Pr2HfN2S2 (I4/mmm)

Pr2HfN2S2 was built from La2HfN2S2 (I4/mmm) by replacing La by Pr.

Method
The geometry is from PBEsol (VASP, 520 eV cutoff) under symmetry constraints. Single-point runs followed with TASK (VASP). Values from the machine-learned potential MACE-MPA-0 follow a separate relaxation.

Computing times, on virtual CPUs of a shared Intel Xeon server
Method | k-points | One run
PBEsol (VASP) | 9×9×9 | 7.5 min on 4 CPUs
TASK (VASP) | 9×9×9 | 33 min on 4 CPUs
r2SCAN (VASP) | 9×9×9 | 41 min on 4 CPUs
HSE06 (VASP) | 8×8×8 | 82 min on 16 CPUs
MACE-MPA-0 | n/a | under 1 s on 1 CPU
One run is the wall time to compute the 7-atom cell from scratch, at fixed geometry with those k-points, plus any analysis of its bands, orbitals and charges, which differs between methods. HSE06 (VASP) takes its exact exchange from every second k-point along each axis.

A machine-learned potential finds that this structure, once disturbed, distorts and gains at least 27 meV per atom. The formation energy's elemental references include the S8 molecule. PBEsol: Without U the 4f levels lie too near the Fermi level. TASK: Without U the 4f levels lie too near the Fermi level. TASK is a meta-GGA for band gaps, whose exchange depends strongly on the kinetic energy density, with LDA correlation. The density of states is a broadened average over interpolated bands, and can be 20% or more from the value at the Fermi level itself. The spins were started parallel, and another order may lie lower.

Structure
The crystal is tetragonal (I4/mmm). Its primitive cell in extended XYZ format, in Å:
7
Lattice="0 -4.1666 0 -4.1666 0 0 2.0833 -2.0833 -7.0632" pbc="T T T"
N 0 -2.083 0
N -2.083 0 0
S -2.083 -2.083 -4.518
S 0 -4.167 -2.546
Pr -2.083 -2.083 -1.654
Pr 0 -4.167 -5.409
Hf 0 0 0

Properties
Property | Method and value
Formation energy (eV/atom) | PBEsol gives −1.886, MACE-MPA-0 gives −1.830
Spin moment per atom (μB) | PBEsol gives 0.57, TASK gives 0.57
Volume per atom (Å³) | PBEsol gives 17.52, MACE-MPA-0 gives 18.40
Bulk modulus (GPa) | MACE-MPA-0 gives 106
Density of states at E_F (states/eV per atom) | PBEsol gives 2.30, TASK gives 1.66

It has no band gap in PBEsol, and the states at the Fermi level are mainly Pr f.

Stability
At 0 K, MACE-MPA-0 finds it unstable, with imaginary vibration in a supercell of 28 atoms (down to 188i cm⁻¹).